Relaxed structures: Nb3VGa2C2

Films of Nb3VGa2C2 with (11-20) faces were cut to different thicknesses. Each has the bulk's composition, and bare surfaces. The in-plane lattice was held at the bulk's, and all atoms relaxed.

The (11-20) surface of Nb3VGa2C2 (P3m1), 4.6 Å film, relaxed in r2SCAN:
24
Lattice="13.3657 0 0 0 5.351 0 0 0 16.0704" pbc="T T F"
Nb 6.74 0.813 6.508
Nb 4.531 2.685 6.533
C 5.614 4.444 6.527
C 12.12 4.499 6.551
Ga 2.218 1.135 6.652
Ga 9.035 2.418 6.666
Nb 0.089 2.919 6.724
V 10.985 0.693 6.908
Nb 4.401 0.012 8.035
Nb 0.052 0.082 8.035
C 5.652 1.733 8.035
C 12.159 1.857 8.035
Nb 6.842 3.508 8.035
V 11.086 3.567 8.035
Ga 2.343 3.721 8.035
Ga 8.884 5.169 8.035
V 10.985 0.693 9.162
Nb 0.089 2.919 9.346
Ga 2.218 1.135 9.418
Ga 9.035 2.418 9.405
Nb 4.531 2.685 9.538
C 5.614 4.444 9.543
C 12.12 4.499 9.519
Nb 6.74 0.813 9.563

The (11-20) surface of Nb3VGa2C2 (P3m1), 4.6 Å film, relaxed in PBEsol:
24
Lattice="13.2835 0 0 0 5.3197 0 0 0 16.0704" pbc="T T F"
Nb 6.714 0.811 6.546
C 5.58 4.421 6.529
Nb 4.475 2.689 6.552
C 12.056 4.468 6.555
Ga 2.207 1.093 6.651
Ga 8.983 2.437 6.669
Nb 0.088 2.884 6.726
V 10.922 0.692 6.913
Nb 4.371 0.014 8.035
Nb 0.052 0.071 8.035
C 5.597 1.743 8.035
C 12.089 1.841 8.035
Nb 6.795 3.497 8.035
V 11.025 3.55 8.035
Ga 2.322 3.67 8.035
Ga 8.836 5.142 8.035
V 10.922 0.692 9.157
Nb 0.088 2.884 9.344
Ga 2.207 1.093 9.419
Ga 8.983 2.437 9.402
Nb 6.714 0.811 9.524
Nb 4.475 2.689 9.518
C 5.58 4.421 9.541
C 12.056 4.468 9.516

The (11-20) surface of Nb3VGa2C2 (P3m1), 6.1 Å film, relaxed in r2SCAN:
32
Lattice="13.3657 0 0 0 5.351 0 0 0 17.6056" pbc="T T F"
Nb 6.699 0.85 6.504
Nb 4.52 2.735 6.463
Nb 13.226 2.73 6.477
C 5.613 4.473 6.52
C 12.131 4.467 6.584
V 11.193 0.793 6.726
Ga 2.213 1.219 6.731
Ga 9.053 2.357 6.949
Ga 2.212 3.648 7.741
Ga 9.027 5.191 7.847
Nb 0.098 0.01 8.026
Nb 4.343 0.014 8.022
C 5.571 1.797 8.027
C 12.219 1.824 8.06
Nb 6.827 3.567 8.065
V 11.144 3.566 8.115
Nb 6.827 0.891 9.54
V 11.144 0.891 9.49
C 12.219 4.499 9.546
Nb 0.098 2.686 9.58
Nb 4.343 2.69 9.584
C 5.571 4.473 9.579
Ga 9.027 2.516 9.759
Ga 2.212 0.972 9.865
Ga 9.053 5.033 10.657
V 11.193 3.469 10.879
Ga 2.213 3.894 10.875
C 12.131 1.792 11.021
Nb 4.52 0.06 11.142
Nb 13.226 0.054 11.129
C 5.613 1.797 11.085
Nb 6.699 3.525 11.102

The (11-20) surface of Nb3VGa2C2 (P3m1), 6.1 Å film, relaxed in PBEsol:
32
Lattice="13.2835 0 0 0 5.3197 0 0 0 17.6056" pbc="T T F"
Nb 6.691 0.828 6.534
Nb 4.475 2.719 6.494
Nb 13.173 2.737 6.516
C 5.578 4.442 6.513
C 12.051 4.451 6.579
V 11.089 0.781 6.747
Ga 2.198 1.17 6.72
Ga 9 2.391 6.881
Ga 2.201 3.614 7.773
Ga 8.967 5.19 7.892
Nb 0.081 0.013 8.033
Nb 4.332 0.005 8.028
C 5.55 1.773 8.03
C 12.132 1.811 8.058
Nb 6.782 3.537 8.054
V 11.076 3.55 8.11
V 11.076 0.89 9.496
C 12.132 4.47 9.548
Nb 6.782 0.877 9.551
Nb 0.081 2.673 9.573
Nb 4.332 2.664 9.578
C 5.55 4.433 9.576
Ga 8.967 2.531 9.714
Ga 2.201 0.954 9.833
Ga 9 5.051 10.724
V 11.089 3.441 10.858
Ga 2.198 3.83 10.886
C 12.051 1.791 11.027
Nb 4.475 0.059 11.111
Nb 13.173 0.077 11.09
C 5.578 1.782 11.093
Nb 6.691 3.488 11.072

The (11-20) surface of Nb3VGa2C2 (P3m1), 7.7 Å film, relaxed in r2SCAN:
40
Lattice="13.3657 0 0 0 5.351 0 0 0 19.1408" pbc="T T F"
C 5.638 4.46 6.442
Nb 6.798 0.808 6.542
Nb 4.505 2.746 6.475
Nb 13.231 2.762 6.525
C 12.068 4.465 6.54
Ga 2.197 1.178 6.649
V 11.126 0.777 6.743
Ga 9.062 2.421 6.75
Ga 2.219 3.606 7.795
Nb 4.375 0.001 7.948
Nb 0.055 0.007 7.967
C 5.596 1.786 7.998
Nb 6.848 3.555 7.991
Ga 9.034 5.315 8.05
C 12.17 1.817 8.071
V 11.107 3.569 8.077
Ga 2.221 0.839 9.57
Nb 6.797 0.892 9.57
V 11.187 0.893 9.57
Ga 9.059 2.637 9.57
Nb 0.079 2.686 9.57
Nb 4.365 2.676 9.57
C 5.58 4.458 9.57
C 12.195 4.472 9.57
C 5.596 1.786 11.143
C 12.17 1.817 11.07
Nb 6.848 3.555 11.149
V 11.107 3.569 11.064
Ga 9.034 5.315 11.091
Nb 0.055 0.007 11.174
Nb 4.375 0.001 11.192
Ga 2.219 3.606 11.346
V 11.126 0.777 12.397
Ga 9.062 2.421 12.39
Ga 2.197 1.178 12.492
Nb 6.798 0.808 12.599
Nb 13.231 2.762 12.616
C 12.068 4.465 12.601
Nb 4.505 2.746 12.666
C 5.638 4.46 12.699

The (11-20) surface of Nb3VGa2C2 (P3m1), 7.7 Å film, relaxed in PBEsol:
40
Lattice="13.2835 0 0 0 5.3197 0 0 0 19.1408" pbc="T T F"
Nb 4.457 2.734 6.51
C 5.604 4.433 6.462
Nb 6.779 0.795 6.572
Nb 13.173 2.757 6.554
C 11.995 4.443 6.561
Ga 2.183 1.143 6.671
V 11.033 0.77 6.768
Ga 9.008 2.438 6.756
Ga 2.205 3.585 7.825
Nb 0.046 0.011 7.989
Nb 4.356 0 7.968
C 5.568 1.772 7.998
Nb 6.8 3.533 8.007
C 12.093 1.804 8.066
V 11.042 3.549 8.092
Ga 8.976 5.278 8.055
Ga 2.208 0.843 9.57
Nb 6.757 0.886 9.57
V 11.11 0.892 9.57
Ga 9.002 2.618 9.57
Nb 0.066 2.669 9.57
Nb 4.35 2.654 9.57
C 5.55 4.43 9.57
C 12.12 4.449 9.57
V 11.042 3.549 11.049
C 5.568 1.772 11.143
C 12.093 1.804 11.075
Nb 6.8 3.533 11.134
Ga 8.976 5.278 11.085
Nb 0.046 0.011 11.151
Nb 4.356 0 11.173
Ga 2.205 3.585 11.316
V 11.033 0.77 12.373
Ga 9.008 2.438 12.384
Ga 2.183 1.143 12.47
Nb 6.779 0.795 12.569
Nb 4.457 2.734 12.631
Nb 13.173 2.757 12.586
C 11.995 4.443 12.58
C 5.604 4.433 12.679
